Relaxed structures: Mg3Cd3Se5Te

In Mg3Cd3Se5Te, every Cd atom was replaced by Zn, Hg or Pb. Each began in the structure of Mg3Cd3Se5Te, and the atoms and the lattice relaxed within its symmetry.

Mg3Cd3Se5Te (P3m1), relaxed in vdW-DF3-opt1 (Quantum ESPRESSO):
{"group": "P3m1", "cell": {"a": 4.318, "c": 21.042}, "sites": [["Cd", "1b", "1/3", "2/3", 0.9885], ["Cd", "1c", "2/3", "1/3", 0.179], ["Cd", "1c", "2/3", "1/3", 0.5043], ["Mg", "1b", "1/3", "2/3", 0.339], ["Mg", "1b", "1/3", "2/3", 0.6654], ["Mg", "1c", "2/3", "1/3", 0.8233], ["Se", "1b", "1/3", "2/3", 0.4616], ["Se", "1b", "1/3", "2/3", 0.7877], ["Se", "1c", "2/3", "1/3", 0.3044], ["Se", "1c", "2/3", "1/3", 0.6303], ["Se", "1c", "2/3", "1/3", 0.9458], ["Te", "1b", "1/3", "2/3", 0.1225]]}

Mg3Cd3Se5Te (P3m1), relaxed in PBEsol0+SOC (our DFT code):
{"group": "P3m1", "cell": {"a": 4.298, "c": 20.855}, "sites": [["Cd", "1b", "1/3", "2/3", 0.9886], ["Cd", "1c", "2/3", "1/3", 0.1781], ["Cd", "1c", "2/3", "1/3", 0.5037], ["Mg", "1b", "1/3", "2/3", 0.3388], ["Mg", "1b", "1/3", "2/3", 0.6652], ["Mg", "1c", "2/3", "1/3", 0.8238], ["Se", "1b", "1/3", "2/3", 0.4621], ["Se", "1b", "1/3", "2/3", 0.7881], ["Se", "1c", "2/3", "1/3", 0.3037], ["Se", "1c", "2/3", "1/3", 0.6298], ["Se", "1c", "2/3", "1/3", 0.947], ["Te", "1b", "1/3", "2/3", 0.1229]]}

Mg3Zn3Se5Te (P3m1), relaxed in vdW-DF3-opt1 (Quantum ESPRESSO):
{"group": "P3m1", "cell": {"a": 4.146, "c": 20.36}, "sites": [["Mg", "1b", "1/3", "2/3", 0.3362], ["Mg", "1b", "1/3", "2/3", 0.6627], ["Mg", "1c", "2/3", "1/3", 0.8321], ["Se", "1b", "1/3", "2/3", 0.463], ["Se", "1b", "1/3", "2/3", 0.7889], ["Se", "1c", "2/3", "1/3", 0.294], ["Se", "1c", "2/3", "1/3", 0.6206], ["Se", "1c", "2/3", "1/3", 0.9588], ["Te", "1b", "1/3", "2/3", 0.1255], ["Zn", "1b", "1/3", "2/3", 0.9958], ["Zn", "1c", "2/3", "1/3", 0.174], ["Zn", "1c", "2/3", "1/3", 0.5002]]}

Mg3Zn3Se5Te (P3m1), relaxed in PBEsol0+SOC (our DFT code):
{"group": "P3m1", "cell": {"a": 4.135, "c": 20.261}, "sites": [["Mg", "1b", "1/3", "2/3", 0.3362], ["Mg", "1b", "1/3", "2/3", 0.6626], ["Mg", "1c", "2/3", "1/3", 0.8322], ["Se", "1b", "1/3", "2/3", 0.4632], ["Se", "1b", "1/3", "2/3", 0.7891], ["Se", "1c", "2/3", "1/3", 0.2939], ["Se", "1c", "2/3", "1/3", 0.6205], ["Se", "1c", "2/3", "1/3", 0.9591], ["Te", "1b", "1/3", "2/3", 0.1256], ["Zn", "1b", "1/3", "2/3", 0.9957], ["Zn", "1c", "2/3", "1/3", 0.1738], ["Zn", "1c", "2/3", "1/3", 0.4999]]}

Mg3Hg3Se5Te (P3m1), relaxed in vdW-DF3-opt1 (Quantum ESPRESSO):
{"group": "P3m1", "cell": {"a": 4.34, "c": 21.117}, "sites": [["Hg", "1b", "1/3", "2/3", 0.9878], ["Hg", "1c", "2/3", "1/3", 0.1799], ["Hg", "1c", "2/3", "1/3", 0.5051], ["Mg", "1b", "1/3", "2/3", 0.3389], ["Mg", "1b", "1/3", "2/3", 0.6654], ["Mg", "1c", "2/3", "1/3", 0.8216], ["Se", "1b", "1/3", "2/3", 0.4613], ["Se", "1b", "1/3", "2/3", 0.7875], ["Se", "1c", "2/3", "1/3", 0.3057], ["Se", "1c", "2/3", "1/3", 0.632], ["Se", "1c", "2/3", "1/3", 0.9444], ["Te", "1b", "1/3", "2/3", 0.1221]]}

Mg3Hg3Se5Te (P3m1), relaxed in PBEsol0+SOC (our DFT code):
{"group": "P3m1", "cell": {"a": 4.304, "c": 20.815}, "sites": [["Hg", "1b", "1/3", "2/3", 0.9898], ["Hg", "1c", "2/3", "1/3", 0.1777], ["Hg", "1c", "2/3", "1/3", 0.5037], ["Mg", "1b", "1/3", "2/3", 0.3376], ["Mg", "1b", "1/3", "2/3", 0.6649], ["Mg", "1c", "2/3", "1/3", 0.8236], ["Se", "1b", "1/3", "2/3", 0.4617], ["Se", "1b", "1/3", "2/3", 0.7881], ["Se", "1c", "2/3", "1/3", 0.3036], ["Se", "1c", "2/3", "1/3", 0.6303], ["Se", "1c", "2/3", "1/3", 0.9475], ["Te", "1b", "1/3", "2/3", 0.1234]]}

Mg3Hg3Se5Te (P3m1), relaxed in HSE06 (our DFT code):
{"group": "P3m1", "cell": {"a": 4.353, "c": 21.1}, "sites": [["Hg", "1b", "1/3", "2/3", 0.9893], ["Hg", "1c", "2/3", "1/3", 0.178], ["Hg", "1c", "2/3", "1/3", 0.5044], ["Mg", "1b", "1/3", "2/3", 0.3381], ["Mg", "1b", "1/3", "2/3", 0.6656], ["Mg", "1c", "2/3", "1/3", 0.8228], ["Se", "1b", "1/3", "2/3", 0.4613], ["Se", "1b", "1/3", "2/3", 0.7878], ["Se", "1c", "2/3", "1/3", 0.3044], ["Se", "1c", "2/3", "1/3", 0.6312], ["Se", "1c", "2/3", "1/3", 0.9458], ["Te", "1b", "1/3", "2/3", 0.1231]]}

Mg3Pb3Se5Te (P3m1), unstable to distortion according to a learned potential, relaxed in vdW-DF3-opt1 (Quantum ESPRESSO):
{"group": "P3m1", "cell": {"a": 4.299, "c": 24.218}, "sites": [["Mg", "1b", "1/3", "2/3", 0.3469], ["Mg", "1b", "1/3", "2/3", 0.6768], ["Mg", "1c", "2/3", "1/3", 0.8097], ["Pb", "1b", "1/3", "2/3", 0.9779], ["Pb", "1c", "2/3", "1/3", 0.1863], ["Pb", "1c", "2/3", "1/3", 0.5151], ["Se", "1b", "1/3", "2/3", 0.4558], ["Se", "1b", "1/3", "2/3", 0.7848], ["Se", "1c", "2/3", "1/3", 0.3174], ["Se", "1c", "2/3", "1/3", 0.6471], ["Se", "1c", "2/3", "1/3", 0.9195], ["Te", "1b", "1/3", "2/3", 0.1143]]}

Mg3Pb3Se5Te (P3m1), unstable to distortion according to a learned potential, relaxed in PBEsol0+SOC (our DFT code):
{"group": "P3m1", "cell": {"a": 4.281, "c": 24.242}, "sites": [["Mg", "1b", "1/3", "2/3", 0.3471], ["Mg", "1b", "1/3", "2/3", 0.6778], ["Mg", "1c", "2/3", "1/3", 0.8079], ["Pb", "1b", "1/3", "2/3", 0.9755], ["Pb", "1c", "2/3", "1/3", 0.1851], ["Pb", "1c", "2/3", "1/3", 0.5146], ["Se", "1b", "1/3", "2/3", 0.4569], ["Se", "1b", "1/3", "2/3", 0.7857], ["Se", "1c", "2/3", "1/3", 0.3189], ["Se", "1c", "2/3", "1/3", 0.6492], ["Se", "1c", "2/3", "1/3", 0.9186], ["Te", "1b", "1/3", "2/3", 0.1146]]}

Mg3Pb3Se5Te (P3m1), unstable to distortion according to a learned potential, relaxed in HSE06 (our DFT code):
{"group": "P3m1", "cell": {"a": 4.334, "c": 24.435}, "sites": [["Mg", "1b", "1/3", "2/3", 0.3475], ["Mg", "1b", "1/3", "2/3", 0.6778], ["Mg", "1c", "2/3", "1/3", 0.808], ["Pb", "1b", "1/3", "2/3", 0.9751], ["Pb", "1c", "2/3", "1/3", 0.1849], ["Pb", "1c", "2/3", "1/3", 0.5144], ["Se", "1b", "1/3", "2/3", 0.457], ["Se", "1b", "1/3", "2/3", 0.7854], ["Se", "1c", "2/3", "1/3", 0.3193], ["Se", "1c", "2/3", "1/3", 0.6493], ["Se", "1c", "2/3", "1/3", 0.9184], ["Te", "1b", "1/3", "2/3", 0.1147]]}

Mg3Pb3Se5Te (P3m1), held on the lattice of Mg3Cd3Se5Te, relaxed in vdW-DF3-opt1 (Quantum ESPRESSO):
{"group": "P3m1", "cell": {"a": 4.318, "c": 21.042}, "sites": [["Mg", "1b", "1/3", "2/3", 0.3393], ["Mg", "1b", "1/3", "2/3", 0.676], ["Mg", "1c", "2/3", "1/3", 0.7919], ["Pb", "1b", "1/3", "2/3", 0.9715], ["Pb", "1c", "2/3", "1/3", 0.1901], ["Pb", "1c", "2/3", "1/3", 0.5158], ["Se", "1b", "1/3", "2/3", 0.4587], ["Se", "1b", "1/3", "2/3", 0.7936], ["Se", "1c", "2/3", "1/3", 0.3303], ["Se", "1c", "2/3", "1/3", 0.6562], ["Se", "1c", "2/3", "1/3", 0.9146], ["Te", "1b", "1/3", "2/3", 0.1137]]}

Mg3Pb3Se5Te (P3m1), held on the lattice of Mg3Cd3Se5Te, relaxed in PBEsol0+SOC (our DFT code):
{"group": "P3m1", "cell": {"a": 4.297, "c": 20.857}, "sites": [["Mg", "1b", "1/3", "2/3", 0.3392], ["Mg", "1b", "1/3", "2/3", 0.6761], ["Mg", "1c", "2/3", "1/3", 0.7919], ["Pb", "1b", "1/3", "2/3", 0.9706], ["Pb", "1c", "2/3", "1/3", 0.1894], ["Pb", "1c", "2/3", "1/3", 0.5146], ["Se", "1b", "1/3", "2/3", 0.4593], ["Se", "1b", "1/3", "2/3", 0.794], ["Se", "1c", "2/3", "1/3", 0.331], ["Se", "1c", "2/3", "1/3", 0.6563], ["Se", "1c", "2/3", "1/3", 0.9154], ["Te", "1b", "1/3", "2/3", 0.1139]]}

Mg3Pb3Se5Te (P3m1), held on the lattice of Mg3Cd3Se5Te, relaxed in HSE06 (our DFT code):
{"group": "P3m1", "cell": {"a": 4.34, "c": 21.099}, "sites": [["Mg", "1b", "1/3", "2/3", 0.3415], ["Mg", "1b", "1/3", "2/3", 0.6759], ["Mg", "1c", "2/3", "1/3", 0.7931], ["Pb", "1b", "1/3", "2/3", 0.9704], ["Pb", "1c", "2/3", "1/3", 0.1886], ["Pb", "1c", "2/3", "1/3", 0.5153], ["Se", "1b", "1/3", "2/3", 0.4602], ["Se", "1b", "1/3", "2/3", 0.7925], ["Se", "1c", "2/3", "1/3", 0.3294], ["Se", "1c", "2/3", "1/3", 0.656], ["Se", "1c", "2/3", "1/3", 0.9151], ["Te", "1b", "1/3", "2/3", 0.1137]]}
